Computed properties of Cd4Pb2Se3STe2 (C2)

This crystal was modelled from Cd2ZnS2Te (Imm2; itself made from CdS by substitution) by replacing 75% of the S by Se in an ordered pattern, then replacing Zn by Pb.

How was it computed?
Structure relaxed by HSE06 in our DFT code. Relaxed separately: r2SCAN (our DFT code) and the machine-learned potential SevenNet-l3i5.

Computing times, on virtual CPUs of a shared AMD EPYC server
Method | k-points | One run
HSE06 (our DFT code) | 3×3×3 | 3.6 min on 2 CPUs
r2SCAN (our DFT code) | 4×4×4 | 2.6 min on 2 CPUs
GLLB-SC (GPAW) | 4×4×4 | not given
PBE0-1/3 (VASP) | 3×3×3 | not given
SevenNet-l3i5 | n/a | under 1 s on 1 CPU
One run is the wall time to compute the 12-atom cell from scratch, at fixed geometry with those k-points, plus any analysis of its bands, orbitals and charges, which differs between methods. Semilocal runs correct the energies, forces and stresses of HSE06 (our DFT code) for a coarse k-mesh, and a single run's time leaves them out.

A machine-learned potential finds that this structure, once disturbed, distorts and gains at least 28 meV per atom. Spin-orbit coupling is left out of the properties listed below, though the crystal holds Pb and Te. The formation energy's elemental references include the S8 molecule. The HSE06 k-mesh is coarse, which can put its gap about 0.05 eV off.

Where are the atoms?
The crystal is monoclinic, C2 (No. 5), with a = 6.413 Å, b = 19.752 Å, c = 6.410 Å, β = 92.6°. Its sites are Se 2a (0, 0.0068, 0), 2b (0, 0.5071, 1/2), 2b (0, 0.1513, 1/2); S 2a (0, 0.6464, 0); Pb 4c (0.257, 0.2375, 0.241); Cd 4c (0.251, 0.4312, 0.749), 4c (0.244, 0.5773, 0.244); Te 2a (0, 0.3489, 0), 2b (0, 0.8475, 1/2).

What does the calculation predict?
Property | Method and value
Band gap (eV) | HSE06 gives 1.61, r2SCAN gives 1.32
Formation energy (eV/atom) | HSE06 gives −0.549, r2SCAN gives −0.563, SevenNet-l3i5 gives −0.484
Volume per atom (Å³) | HSE06 gives 33.80, r2SCAN gives 33.64, SevenNet-l3i5 gives 34.75
Harmonic-mean electron mass (m_e) | r2SCAN gives 0.336

In HSE06 the gap is indirect. PBE0-1/3 typically makes a semiconductor's gap 1.1 eV too wide. The hybrid PBE0-1/3 in the program VASP disagrees on the band gap, giving 2.66 eV.

What is known of its stability?
At 0 K, HSE06 finds no imaginary vibration at the zone centre, though PBEsol in our DFT code finds it unstable against strain.